Relaxed structures from a DFT study of interstitial Al in SiO2 (P3221)

They can include metastable forms and reference structures, such as a clean host or a free molecule. Learned potentials proposed many of the starting structures, and made any amorphous part.

A periodic cell (1 Al, 48 O and 24 Si atoms, charge -2, net moment 1 μB), relaxed in HSE06:
73
Lattice="-4.9196 -8.521 0 -9.8392 0 0 0 0 -10.8317" pbc="T T T"
Si -10.864 -2.075 -10.75
Si -5.738 -2.243 -10.455
O -5.569 -0.682 -10.475
O -7.213 -6.06 -10.273
O -12.087 -5.998 -10.226
O -9.39 -1.735 -10.178
O -4.372 -2.823 -9.84
O -4.703 -6.674 -9.687
O -9.583 -6.621 -9.573
O -1.838 -2.674 -9.473
O -6.993 -2.619 -9.534
Si -6.157 -6.273 -9.108
Si -11.074 -6.432 -9.037
Si -8.446 -2.283 -8.987
Si -3.258 -2.525 -8.735
O -8.995 -3.678 -8.412
O -11.681 -7.725 -8.293
O -6.595 -7.498 -8.154
O -5.946 -4.916 -8.233
O -3.35 -1.054 -8.061
O -11.026 -5.277 -7.905
O -8.396 -1.18 -7.808
O -3.597 -3.672 -7.646
Si -9.995 -4.223 -7.281
Si -7.517 -8.414 -7.222
Si -12.496 -8.483 -7.146
Si -5.052 -4.16 -7.123
O -10.811 -2.983 -6.703
O -8.62 -7.476 -6.506
O -5.816 -2.881 -6.52
O -13.555 -7.506 -6.428
O -9.099 -4.913 -6.124
O -1.66 -0.55 -6.1
O -6.545 -0.483 -6.028
O -4.845 -5.194 -5.934
Si -1.268 -1.988 -5.462
Si -8.751 -6.309 -5.4
Si -3.961 -6.372 -5.314
Si -6.024 -1.829 -5.302
O -12.389 -5.68 -4.904
O -2.503 -2.637 -4.691
O -9.692 -1.778 -4.721
O -7.39 -6.154 -4.574
O -4.711 -1.478 -4.458
O -9.954 -6.692 -4.41
O -7.183 -2.427 -4.352
O -4.902 -6.927 -4.12
Si -11.388 -6.301 -3.794
Si -8.617 -2.253 -3.627
Si -6.232 -6.281 -3.454
Si -3.41 -1.87 -3.488
O -12.209 -7.624 -3.414
O -2.086 -0.964 -3.061
O -9.101 -3.68 -3.049
O -5.854 -4.804 -2.93
O -11.141 -5.262 -2.588
O -3.795 -3.19 -2.605
O -8.492 -1.194 -2.431
O -6.753 -7.141 -2.208
O -4.08 -0.653 -2.098
Si -12.438 -8.454 -2.002
Si -9.998 -4.35 -1.88
Si -4.938 -4.015 -1.86
Si -2.542 -0.035 -1.737
Al -10.222 -8.334 -1.116
O -13.462 -7.577 -1.055
O -10.778 -3.212 -1.047
O -5.918 -3.025 -1.036
O -9.015 -5.164 -0.933
O -4.211 -5.053 -0.873
O -1.746 -0.754 -0.478
Si -8.653 -6.585 -0.146
Si -3.689 -6.331 -0.06

A periodic cell (1 Al, 48 O and 24 Si atoms, charge -3), relaxed in HSE06:
73
Lattice="-4.9196 -8.521 0 -9.8392 0 0 0 0 -10.8317" pbc="T T T"
Si -10.83 -2.097 -10.751
Si -5.737 -2.26 -10.484
O -5.588 -0.704 -10.487
O -7.252 -6.015 -10.279
O -12.105 -6 -10.206
O -9.349 -1.792 -10.167
O -4.344 -2.829 -9.901
O -4.728 -6.634 -9.684
O -9.543 -6.633 -9.58
O -6.958 -2.653 -9.509
O -1.813 -2.682 -9.461
Si -11.038 -6.454 -9.072
Si -6.199 -6.234 -9.133
Si -8.413 -2.317 -8.967
Si -3.257 -2.508 -8.777
O -11.639 -7.75 -8.313
O -8.98 -3.679 -8.34
O -6.62 -7.46 -8.16
O -5.962 -4.899 -8.212
O -3.365 -1.031 -8.115
O -11.013 -5.303 -7.924
O -8.367 -1.191 -7.81
O -3.619 -3.629 -7.67
Si -7.534 -8.402 -7.256
Si -10.016 -4.25 -7.252
Si -12.464 -8.487 -7.165
Si -5.052 -4.141 -7.121
O -10.877 -3.045 -6.661
O -13.528 -7.499 -6.474
O -8.631 -7.497 -6.487
O -5.815 -2.885 -6.468
O -1.664 -0.569 -6.166
O -9.133 -4.947 -6.088
O -4.776 -5.178 -5.953
O -6.53 -0.478 -6.029
Si -1.316 -1.986 -5.462
Si -8.751 -6.338 -5.368
Si -3.916 -6.376 -5.344
Si -6.029 -1.813 -5.263
O -12.333 -5.726 -4.917
O -9.714 -1.767 -4.776
O -7.37 -6.158 -4.579
O -2.539 -2.547 -4.626
O -9.932 -6.739 -4.36
O -4.744 -1.448 -4.4
O -7.22 -2.388 -4.339
O -4.882 -6.936 -4.181
Si -11.378 -6.347 -3.753
Si -8.676 -2.241 -3.649
Si -6.184 -6.273 -3.474
O -12.245 -7.643 -3.389
Si -3.437 -1.764 -3.378
O -9.146 -3.681 -3.101
O -5.781 -4.773 -3.015
O -2.112 -0.851 -2.997
O -11.167 -5.24 -2.607
O -3.769 -3.15 -2.554
O -8.63 -1.185 -2.454
O -6.629 -7.092 -2.197
Si -12.492 -8.52 -1.988
O -4.11 -0.668 -2.047
Si -9.987 -4.377 -1.9
Si -4.917 -4.017 -1.877
Si -7.481 -8.438 -1.613
Al -10.3 -8.291 -1.133
O -13.482 -7.615 -1.016
O -8.939 -5.175 -1.02
O -10.748 -3.256 -1.024
O -5.943 -3.083 -1.038
O -4.196 -5.081 -0.913
O -1.68 -0.771 -0.457
Si -8.688 -6.654 -0.246
Si -3.699 -6.343 -0.058

A periodic cell (1 Al, 48 O and 24 Si atoms, charge +3), relaxed in DD-RSH-CAM:
73
Lattice="-4.9196 -8.521 0 -9.8392 0 0 0 0 -10.8317" pbc="T T T"
Si -8.575 -6.316 -10.822
Si -13.422 -6.232 -10.825
Si -11.073 -2.155 -10.821
O -7.179 -6.023 -10.098
O -4.706 -1.802 -10.089
O -9.635 -1.571 -10.147
O -12.105 -6.047 -10.046
O -4.827 -6.96 -9.93
O -7.218 -2.466 -9.814
O -9.64 -6.764 -9.738
O -2.262 -2.446 -9.712
Si -10.995 -6.524 -8.957
Si -6.185 -6.49 -8.972
Si -8.524 -2.228 -8.982
Si -3.677 -2.221 -8.957
O -6.558 -7.9 -8.369
O -9.171 -3.551 -8.449
O -11.516 -7.88 -8.333
O -4.086 -3.59 -8.289
O -10.875 -5.383 -7.871
O -5.844 -5.377 -7.945
O -8.435 -1.074 -7.924
O -3.517 -1.076 -7.886
Si -9.971 -4.247 -7.219
Si -5.006 -4.246 -7.162
Si -7.495 0 -7.179
Si -2.579 0 -7.192
O -8.381 -7.356 -6.581
O -13.364 -7.419 -6.546
O -5.956 -3.162 -6.496
O -10.864 -3.133 -6.539
O -8.972 -4.884 -6.158
O -6.585 -0.688 -6.084
O -1.654 -0.66 -6.09
O -4.129 -4.938 -6.05
Si -13.462 -6.299 -5.412
Si -8.52 -6.241 -5.448
Si -10.995 -2.014 -5.414
Si -6.069 -2.019 -5.379
O -12.028 -6.043 -4.782
O -7.105 -6.035 -4.744
O -9.586 -1.75 -4.716
O -4.664 -1.743 -4.672
O -4.634 -6.772 -4.268
O -9.566 -6.706 -4.329
O -2.193 -2.498 -4.305
O -7.109 -2.442 -4.242
Si -10.99 -6.461 -3.672
Si -6.067 -6.498 -3.644
Si -3.599 -2.275 -3.618
Si -8.552 -2.239 -3.623
O -6.539 -7.854 -2.913
O -11.533 -7.78 -2.923
O -9.038 -3.577 -2.924
O -4.113 -3.623 -2.947
O -10.906 -5.36 -2.52
O -5.962 -5.414 -2.476
O -3.393 -1.219 -2.403
O -8.461 -1.113 -2.443
Si -7.496 -8.518 -1.862
Si -9.927 -4.316 -1.852
Si -5.05 -4.28 -1.858
Si -7.402 -0.086 -1.872
O -10.838 -3.23 -1.07
O -5.934 -3.21 -1.098
O -8.361 -7.517 -1.024
O -13.403 -7.653 -0.922
O -4.092 -4.99 -0.752
O -9.022 -5.003 -0.747
O -6.499 -0.706 -0.744
O -1.442 -0.635 -0.709
Al -14.707 -8.477 -0.035
Si -6.067 -2.063 -0.014

A periodic cell (1 Al, 48 O and 24 Si atoms, charge +1), relaxed in DD-RSH-CAM:
73
Lattice="-4.9196 -8.521 0 -9.8392 0 0 0 0 -10.8317" pbc="T T T"
O -12.053 -6.205 -10.076
O -7.233 -5.989 -10.149
O -9.681 -2.048 -9.955
O -4.693 -1.716 -10.015
O -2.3 -2.647 -9.827
O -7.144 -2.358 -9.772
O -9.603 -6.814 -9.677
O -4.738 -6.492 -9.733
Si -8.477 -1.03 -9.591
Si -6.111 -6.13 -9.066
Si -10.988 -6.555 -8.956
Si -3.482 -1.996 -9.024
O -5.961 -4.616 -8.371
O -3.079 -0.643 -8.31
O -11.369 -7.886 -8.151
Al -7.357 -3.07 -8.149
O -8.662 -4.077 -8.01
O -6.411 -7.156 -7.901
O -10.917 -5.36 -7.91
O -3.906 -3.061 -7.9
O -8.085 -1.381 -7.828
Si -7.334 -8.255 -7.188
Si -4.949 -4.013 -7.241
Si -9.925 -4.388 -7.126
Si -7.446 -0.037 -7.121
O -10.739 -3.086 -6.684
O -6.151 -3.015 -6.652
O -13.453 -7.52 -6.617
O -8.463 -7.47 -6.39
O -4.341 -5.048 -6.249
O -1.556 -0.628 -6.191
O -6.625 -0.603 -5.882
O -9.37 -5.074 -5.796
Si -3.766 -6.372 -5.51
Si -10.945 -2.011 -5.53
Si -6.156 -1.991 -5.304
Si -8.702 -6.396 -5.235
O -12.185 -6.1 -4.847
O -4.674 -1.936 -4.792
O -9.576 -1.798 -4.736
O -7.308 -6.05 -4.545
O -2.206 -2.519 -4.489
O -4.822 -6.786 -4.412
O -9.746 -6.994 -4.199
O -7.167 -2.573 -4.249
Si -11.194 -6.588 -3.678
Si -3.558 -2.3 -3.69
Si -6.142 -6.511 -3.561
Si -8.617 -2.34 -3.585
O -11.773 -7.917 -3.034
O -9.117 -3.721 -2.994
O -4.039 -3.631 -2.978
O -6.541 -7.857 -2.83
O -11.057 -5.424 -2.603
O -3.413 -1.166 -2.589
O -5.872 -5.377 -2.48
O -8.505 -1.269 -2.406
Si -10.036 -4.429 -1.898
Si -4.889 -4.317 -1.823
Si -7.591 -0.097 -1.823
Si -2.512 -0.124 -1.78
O -13.4 -7.528 -1.081
O -10.859 -3.325 -1.12
O -8.383 -7.666 -0.972
O -5.771 -3.249 -1.026
O -9.115 -5.202 -0.867
O -6.484 -0.757 -0.861
O -3.895 -5.002 -0.797
O -1.563 -0.852 -0.728
Si -5.982 -2.025 -0.05
Si -8.603 -6.424 -0.01
Si -13.431 -6.349 -0.006
Si -10.993 -2.213 -0.008

A periodic cell (1 Al, 48 O and 24 Si atoms, net moment 1 μB), relaxed in DD-RSH-CAM:
73
Lattice="-4.9196 -8.521 0 -9.8392 0 0 0 0 -10.8317" pbc="T T T"
Si -8.601 -6.27 -10.8
Si -1.377 -2.153 -10.803
O -7.52 -2.263 -10.156
O -7.236 -5.918 -10.06
O -12.106 -6.051 -10.011
O -2.576 -2.631 -9.888
O -9.969 -1.947 -9.858
O -4.974 -1.749 -9.941
O -4.781 -6.588 -9.823
Si -8.711 -0.92 -9.81
O -9.648 -6.755 -9.709
Si -6.141 -6.445 -9.035
Si -3.805 -2.243 -8.978
Si -11.024 -6.533 -8.949
Al -7.59 -2.961 -8.487
O -6.557 -7.848 -8.409
O -11.429 -7.921 -8.276
O -8.887 -3.984 -8.231
O -4.22 -3.532 -8.159
O -8.258 -1.262 -8.081
O -3.47 -1.079 -7.952
O -10.916 -5.472 -7.772
O -5.994 -5.416 -7.828
Si -2.506 -0.023 -7.265
Si -7.434 -0.141 -7.224
Si -9.906 -4.419 -7.126
Si -5.064 -4.349 -7.099
O -13.326 -7.635 -6.505
O -8.31 -7.467 -6.499
O -10.753 -3.215 -6.511
O -4.029 -5.116 -6.174
O -1.533 -0.724 -6.22
O -5.953 -3.442 -6.133
O -6.566 -0.91 -6.149
O -9.076 -5.054 -5.913
Si -13.376 -6.429 -5.45
Si -10.9 -2.039 -5.46
Si -8.46 -6.391 -5.333
Si -6.053 -2.12 -5.257
O -11.918 -6.132 -4.881
O -7.038 -6.125 -4.671
O -9.507 -1.749 -4.734
O -4.617 -1.748 -4.706
O -4.553 -6.81 -4.277
O -2.133 -2.422 -4.344
O -9.484 -6.904 -4.222
O -7.082 -2.396 -4.08
Si -10.942 -6.546 -3.69
Si -5.949 -6.501 -3.569
Si -3.525 -2.168 -3.627
Si -8.556 -2.169 -3.523
O -11.559 -7.867 -3.072
O -9.082 -3.513 -2.864
O -3.973 -3.51 -2.907
O -6.431 -7.787 -2.772
O -10.865 -5.378 -2.608
O -3.426 -1 -2.558
O -5.798 -5.295 -2.542
O -8.503 -1.024 -2.407
Si -12.424 -8.42 -1.865
Si -7.442 -8.487 -1.764
Si -10.015 -4.278 -1.827
Si -4.912 -4.192 -1.822
O -13.242 -7.218 -1.226
O -5.877 -3.101 -1.172
O -10.981 -3.242 -1.109
O -8.372 -7.421 -1.044
O -6.431 -0.558 -0.878
O -9.107 -4.975 -0.727
O -4.023 -4.823 -0.669
O -1.703 -0.752 -0.657
Si -6.152 -1.932 -0.144
Si -3.612 -6.213 -0.003

A periodic cell (1 Al, 48 O and 24 Si atoms, charge -2, net moment 1 μB), relaxed in DD-RSH-CAM:
73
Lattice="-4.9196 -8.521 0 -9.8392 0 0 0 0 -10.8317" pbc="T T T"
Si -8.795 -6.383 -10.791
Si -11.021 -2.051 -10.764
Si -5.767 -2.152 -10.516
O -5.447 -0.637 -10.381
O -7.303 -6.007 -10.178
O -9.629 -1.653 -10.098
O -12.216 -5.945 -10.025
O -7.191 -2.504 -9.911
O -4.816 -6.692 -9.779
O -4.632 -2.827 -9.621
O -2.076 -2.63 -9.565
O -9.676 -6.361 -9.387
Si -6.2 -6.291 -9.104
Si -8.511 -2.226 -9.112
Si -11.163 -6.291 -8.88
Si -3.4 -2.494 -8.695
O -8.957 -3.652 -8.551
O -5.928 -4.957 -8.253
O -6.6 -7.521 -8.151
O -11.676 -7.588 -8.117
O -3.358 -1.05 -7.992
O -8.271 -1.17 -7.927
O -11.083 -5.113 -7.797
O -3.641 -3.622 -7.582
Si -9.874 -4.179 -7.366
Si -7.493 -8.425 -7.198
Si -5.035 -4.276 -7.129
Si -7.496 -0.036 -7.115
O -10.513 -2.842 -6.821
O -8.517 -7.477 -6.432
O -5.9 -3.163 -6.391
O -8.967 -4.916 -6.272
O -13.434 -7.743 -6.198
O -4.723 -5.426 -6.109
O -6.415 -0.685 -6.145
O -1.648 -0.594 -6.093
Si -10.965 -2.008 -5.561
Si -8.699 -6.25 -5.432
Si -3.916 -6.486 -5.271
Si -6.02 -1.985 -5.322
O -2.327 -2.878 -4.953
O -12.428 -5.722 -4.809
O -9.689 -1.794 -4.653
O -4.62 -1.734 -4.599
O -9.959 -6.557 -4.527
O -7.388 -6.059 -4.548
O -7.171 -2.359 -4.291
O -4.931 -6.899 -4.108
Si -11.326 -6.251 -3.769
Si -3.329 -2.314 -3.836
Si -8.583 -2.149 -3.555
Si -6.274 -6.346 -3.433
O -12.039 -7.581 -3.311
O -2.274 -1.3 -3.179
O -9.019 -3.53 -2.889
O -3.84 -3.447 -2.85
O -11.01 -5.152 -2.659
O -5.931 -4.975 -2.692
O -8.493 -1.005 -2.481
O -6.834 -7.395 -2.388
O -4.139 -0.406 -1.997
Si -2.581 -0.27 -1.973
Si -12.351 -8.388 -1.904
Si -9.98 -4.245 -1.828
Si -4.913 -4.077 -1.849
O -13.418 -7.463 -1.058
O -5.69 -2.913 -1.101
O -10.859 -3.165 -1.05
Al -10.163 -8.143 -0.93
O -9.079 -4.978 -0.771
O -4.128 -4.964 -0.796
O -1.858 -0.79 -0.628
Si -3.706 -6.29 -0.018

A periodic cell (1 Al, 48 O and 24 Si atoms, charge -3), relaxed in DD-RSH-CAM:
73
Lattice="-4.9196 -8.521 0 -9.8392 0 0 0 0 -10.8317" pbc="T T T"
Si -10.872 -2.126 -10.741
Si -5.784 -2.282 -10.486
O -5.645 -0.742 -10.531
O -7.308 -6.048 -10.239
O -12.158 -6.026 -10.135
O -9.441 -1.778 -10.107
O -4.791 -6.616 -9.753
O -4.431 -2.795 -9.819
O -9.588 -6.617 -9.622
O -7.048 -2.659 -9.593
O -1.903 -2.664 -9.488
Si -11.041 -6.431 -9.059
Si -6.221 -6.228 -9.139
Si -8.443 -2.278 -8.973
Si -3.305 -2.47 -8.766
O -8.997 -3.59 -8.277
O -11.581 -7.698 -8.247
O -5.935 -4.893 -8.249
O -6.612 -7.429 -8.138
O -3.345 -0.995 -8.129
O -10.967 -5.265 -7.958
O -8.3 -1.134 -7.869
O -3.652 -3.561 -7.65
Si -7.488 -8.411 -7.257
Si -12.402 -8.489 -7.158
Si -9.986 -4.259 -7.232
Si -5.048 -4.161 -7.138
O -10.862 -3.138 -6.557
O -13.431 -7.547 -6.396
O -8.529 -7.537 -6.413
O -5.825 -2.98 -6.401
O -9.073 -5.013 -6.152
O -1.616 -0.653 -6.247
O -4.727 -5.253 -6.063
O -6.48 -0.559 -6.078
Si -1.338 -2.02 -5.452
Si -8.717 -6.352 -5.36
Si -3.892 -6.383 -5.353
Si -6.048 -1.863 -5.262
O -12.351 -5.693 -4.906
O -2.597 -2.502 -4.652
O -9.787 -1.796 -4.711
O -7.392 -6.146 -4.508
O -9.957 -6.7 -4.427
O -7.283 -2.354 -4.378
O -4.806 -1.501 -4.364
O -4.893 -6.892 -4.221
Si -11.359 -6.276 -3.782
Si -8.691 -2.189 -3.637
Si -6.174 -6.289 -3.457
O -12.229 -7.528 -3.357
Si -3.479 -1.767 -3.389
O -5.751 -4.825 -2.958
O -9.095 -3.587 -2.997
O -2.173 -0.855 -3.03
O -11.077 -5.181 -2.668
O -3.793 -3.146 -2.573
O -8.603 -1.075 -2.523
O -6.579 -7.164 -2.225
Si -12.482 -8.446 -2.018
O -4.114 -0.682 -2.046
Si -9.94 -4.364 -1.881
Si -4.885 -4.035 -1.867
Si -7.48 -8.465 -1.644
Al -10.293 -8.331 -1.141
O -8.922 -5.224 -1.053
O -13.439 -7.577 -1.015
O -5.889 -3.12 -1.018
O -4.133 -5.061 -0.908
O -10.705 -3.317 -0.949
O -1.702 -0.852 -0.538
Si -8.711 -6.672 -0.253
Si -3.705 -6.332 -0.052

A periodic cell (48 O and 24 Si atoms), relaxed in DD-RSH-CAM:
72
Lattice="-4.9196 -8.521 0 -9.8392 0 0 0 0 -10.8317" pbc="T T T"
O -12.096 -6.028 -10.108
O -7.17 -6.037 -10.111
O -9.616 -1.789 -10.135
O -4.676 -1.757 -10.128
O -9.634 -6.758 -9.764
O -4.714 -6.768 -9.758
O -7.143 -2.463 -9.746
O -2.231 -2.51 -9.728
Si -11.019 -6.492 -9.033
Si -6.105 -6.516 -9.032
Si -8.547 -2.23 -9.04
Si -3.636 -2.247 -9.031
O -6.588 -7.87 -8.353
O -4.148 -3.592 -8.363
O -11.489 -7.835 -8.325
O -9 -3.586 -8.342
O -10.855 -5.35 -7.934
O -5.95 -5.399 -7.905
O -8.42 -1.09 -7.937
O -3.486 -1.139 -7.894
Si -9.921 -4.269 -7.236
Si -5.03 -4.288 -7.234
Si -7.486 -0.016 -7.227
Si -2.567 -0.025 -7.225
O -13.32 -7.452 -6.508
O -8.409 -7.453 -6.533
O -10.825 -3.166 -6.533
O -5.952 -3.209 -6.518
O -9.003 -4.965 -6.138
O -4.084 -4.959 -6.146
O -6.561 -0.722 -6.142
O -1.631 -0.689 -6.122
Si -13.45 -6.294 -5.422
Si -8.538 -6.31 -5.431
Si -6.082 -2.057 -5.426
Si -10.984 -2.033 -5.425
O -7.135 -6.069 -4.725
O -12.048 -6.025 -4.729
O -9.591 -1.763 -4.708
O -4.675 -1.796 -4.734
O -9.599 -6.752 -4.33
O -4.668 -6.729 -4.314
O -7.137 -2.493 -4.316
O -2.212 -2.498 -4.339
Si -10.999 -6.491 -3.626
Si -6.074 -6.484 -3.613
Si -8.537 -2.231 -3.61
Si -3.612 -2.229 -3.632
O -11.49 -7.837 -2.934
O -6.52 -7.825 -2.882
O -9.034 -3.573 -2.918
O -4.085 -3.564 -2.905
O -3.472 -1.062 -2.555
O -10.86 -5.362 -2.512
O -5.959 -5.316 -2.534
O -8.392 -1.101 -2.499
Si -12.394 -8.518 -1.815
Si -7.477 -8.518 -1.813
Si -9.948 -4.264 -1.813
Si -5.025 -4.248 -1.814
O -13.316 -7.431 -1.113
O -8.402 -7.424 -1.12
O -10.88 -3.184 -1.112
O -5.94 -3.156 -1.107
O -4.121 -4.956 -0.711
O -9.024 -4.943 -0.708
O -6.542 -0.669 -0.713
O -1.672 -0.708 -0.696
Si -8.558 -6.293 -0.01
Si -3.643 -6.298 -0.007
Si -11.019 -2.05 -0.003
Si -6.076 -2.015 -0.007

A periodic cell (1 Al, 48 O and 24 Si atoms, charge +2, net moment 1 μB), relaxed in HSE06:
73
Lattice="-4.9196 -8.521 0 -9.8392 0 0 0 0 -10.8317" pbc="T T T"
Si -6.114 -2.233 -10.725
O -6.899 -6.196 -10.273
O -11.831 -6.145 -10.307
O -9.589 -1.842 -10.315
O -4.737 -1.956 -9.983
O -4.4 -6.869 -9.692
O -2.168 -2.49 -9.75
O -9.361 -6.675 -9.6
O -7.183 -2.74 -9.486
Si -5.84 -6.542 -9.119
Si -10.837 -6.363 -9.062
Si -8.633 -1.99 -9.082
Si -3.503 -2.11 -8.966
O -5.658 -5.075 -8.284
O -8.387 -0.655 -8.303
O -10.849 -5.011 -8.171
O -11.277 -7.579 -8.12
O -6.301 -7.635 -8.067
Al -7.315 -4.139 -8.12
O -3.391 -0.768 -8.122
O -8.955 -3.173 -7.954
O -3.762 -3.323 -7.935
Si -12.384 -8.344 -7.275
Si -7.479 -8.3 -7.178
Si -4.795 -4.205 -7.157
Si -10.134 -4.064 -7.12
O -6.17 -3.324 -6.754
O -8.487 -7.177 -6.641
O -13.376 -7.374 -6.491
O -11.136 -2.979 -6.549
O -6.716 -0.815 -6.255
O -9.307 -4.808 -5.965
O -4.189 -4.958 -5.923
O -1.877 -0.532 -5.932
Si -6.266 -2.146 -5.515
Si -8.678 -6.196 -5.382
Si -3.705 -6.365 -5.256
Si -1.362 -1.923 -5.317
O -4.8 -2.014 -4.902
O -7.242 -5.892 -4.713
O -9.735 -1.756 -4.685
O -12.155 -6.156 -4.501
O -7.313 -2.674 -4.447
O -9.658 -6.885 -4.318
O -4.837 -6.884 -4.265
O -2.353 -2.53 -4.21
Si -6.274 -6.583 -3.611
Si -8.69 -2.4 -3.643
Si -3.84 -2.365 -3.631
Si -11.03 -6.735 -3.496
O -6.892 -7.981 -3.121
O -9.185 -3.811 -3.06
O -4.353 -3.738 -2.98
O -11.439 -8.184 -2.908
O -3.836 -1.211 -2.501
O -8.45 -1.374 -2.428
O -10.85 -5.696 -2.286
O -6.095 -5.595 -2.348
Si -2.785 -0.133 -1.911
Si -9.952 -4.459 -1.797
Si -5.121 -4.46 -1.765
Si -7.517 -0.243 -1.777
O -13.321 -7.556 -1.2
O -8.52 -7.537 -1.093
O -10.931 -3.363 -1.147
O -6.046 -3.403 -0.961
O -1.725 -0.818 -0.903
O -4.042 -5.043 -0.723
O -8.87 -4.95 -0.692
O -6.734 -0.899 -0.505
Si -11.049 -2.127 -0.151
Si -13.293 -6.396 -0.091
Si -8.415 -6.346 -0.026

A periodic cell (1 Al, 48 O and 24 Si atoms, charge +1), relaxed in HSE06:
73
Lattice="-4.9196 -8.521 0 -9.8392 0 0 0 0 -10.8317" pbc="T T T"
O -7.123 -6.007 -10.257
O -11.938 -6.205 -10.175
O -4.623 -1.725 -10.085
O -9.643 -2.08 -10.032
O -2.251 -2.733 -9.802
O -7.108 -2.341 -9.765
O -4.622 -6.477 -9.651
O -9.493 -6.794 -9.583
Si -8.484 -0.999 -9.63
Si -6.067 -6.144 -9.081
Si -10.952 -6.562 -8.958
Si -3.453 -2.041 -9.033
O -5.993 -4.622 -8.359
O -3.074 -0.678 -8.3
O -11.37 -7.931 -8.201
Al -7.39 -3.079 -8.155
O -8.71 -4.107 -8.066
O -6.393 -7.185 -7.923
O -10.992 -5.377 -7.87
O -3.894 -3.106 -7.898
O -8.143 -1.389 -7.818
Si -7.353 -8.25 -7.184
Si -4.972 -4.02 -7.213
Si -9.968 -4.377 -7.125
Si -7.467 -0.037 -7.131
O -10.783 -3.045 -6.707
O -13.482 -7.491 -6.649
O -6.184 -3.003 -6.643
O -8.521 -7.437 -6.444
O -4.377 -5.027 -6.165
O -1.578 -0.576 -6.115
O -6.637 -0.563 -5.857
O -9.378 -5.019 -5.762
Si -3.746 -6.372 -5.484
Si -10.928 -1.986 -5.504
Si -6.14 -1.964 -5.285
Si -8.686 -6.369 -5.244
O -12.121 -6.087 -4.883
O -4.616 -1.908 -4.84
O -9.507 -1.78 -4.763
O -7.237 -6.045 -4.614
O -2.142 -2.531 -4.405
O -4.747 -6.839 -4.33
O -7.097 -2.574 -4.169
O -9.681 -6.999 -4.148
Si -11.172 -6.618 -3.674
Si -3.557 -2.342 -3.677
Si -6.135 -6.568 -3.557
Si -8.596 -2.362 -3.565
O -11.798 -7.979 -3.099
O -4.082 -3.731 -3.068
O -9.118 -3.782 -3.037
O -6.602 -7.952 -2.896
O -11.085 -5.486 -2.534
O -3.499 -1.25 -2.497
O -5.929 -5.462 -2.407
O -8.541 -1.313 -2.335
Si -10.07 -4.414 -1.894
Si -4.933 -4.336 -1.839
Si -7.612 -0.093 -1.826
Si -2.59 -0.129 -1.768
O -10.94 -3.236 -1.248
O -8.482 -7.588 -1.056
O -13.44 -7.481 -1.126
O -5.831 -3.207 -1.114
O -9.152 -5.082 -0.76
O -3.909 -4.928 -0.755
O -6.469 -0.681 -0.834
O -1.64 -0.77 -0.631
Si -5.965 -2.003 -0.074
Si -8.586 -6.374 -0.009
Si -13.385 -6.309 -0.016
Si -11.008 -2.196 -0.032

A periodic cell (1 Al, 48 O and 24 Si atoms, net moment 1 μB), relaxed in HSE06:
73
Lattice="-4.9196 -8.521 0 -9.8392 0 0 0 0 -10.8317" pbc="T T T"
Si -8.582 -6.232 -10.806
Si -3.591 -6.184 -10.825
Si -1.383 -2.14 -10.804
O -7.479 -2.268 -10.161
O -12.025 -6.026 -10.07
O -7.162 -5.894 -10.121
O -4.904 -1.719 -9.992
O -9.935 -1.979 -9.887
O -2.526 -2.695 -9.835
Si -8.689 -0.912 -9.815
O -9.569 -6.773 -9.66
O -4.707 -6.593 -9.74
Si -10.991 -6.543 -8.95
Si -6.133 -6.478 -9.029
Si -3.798 -2.286 -8.971
O -6.596 -7.917 -8.475
Al -7.563 -2.998 -8.487
O -11.426 -7.96 -8.32
O -8.883 -4.038 -8.266
O -4.271 -3.615 -8.22
O -8.269 -1.299 -8.033
O -3.511 -1.151 -7.871
O -10.947 -5.495 -7.734
O -6.055 -5.497 -7.75
Si -2.543 -0.025 -7.262
Si -7.448 -0.128 -7.218
Si -9.921 -4.403 -7.128
Si -5.122 -4.361 -7.088
O -13.364 -7.581 -6.552
O -8.365 -7.416 -6.557
O -10.781 -3.153 -6.572
O -6.042 -3.403 -6.169
O -1.544 -0.645 -6.16
O -4.057 -5.043 -6.103
O -6.558 -0.823 -6.088
O -9.09 -4.984 -5.86
Si -10.874 -2.002 -5.459
Si -13.37 -6.397 -5.444
Si -8.454 -6.36 -5.341
Si -6.036 -2.083 -5.245
O -11.875 -6.104 -4.92
O -4.546 -1.753 -4.762
O -9.433 -1.727 -4.779
O -6.99 -6.112 -4.72
O -2.057 -2.434 -4.287
O -9.441 -6.919 -4.19
O -4.505 -6.829 -4.229
O -7.016 -2.384 -4.01
Si -10.933 -6.565 -3.695
Si -5.947 -6.544 -3.568
Si -3.502 -2.217 -3.625
Si -8.536 -2.184 -3.516
O -11.594 -7.912 -3.132
O -3.982 -3.611 -2.985
O -9.083 -3.566 -2.912
O -6.462 -7.88 -2.838
O -10.899 -5.422 -2.558
O -5.853 -5.363 -2.476
O -3.49 -1.078 -2.49
O -8.546 -1.055 -2.353
Si -12.45 -8.413 -1.871
Si -7.491 -8.498 -1.764
Si -10.043 -4.269 -1.828
Si -4.935 -4.211 -1.836
O -13.289 -7.19 -1.25
O -11.039 -3.182 -1.19
O -5.892 -3.056 -1.248
O -8.417 -7.355 -1.121
O -6.412 -0.485 -0.863
O -9.136 -4.896 -0.661
O -4.038 -4.771 -0.628
O -1.753 -0.694 -0.584
Si -6.121 -1.899 -0.17
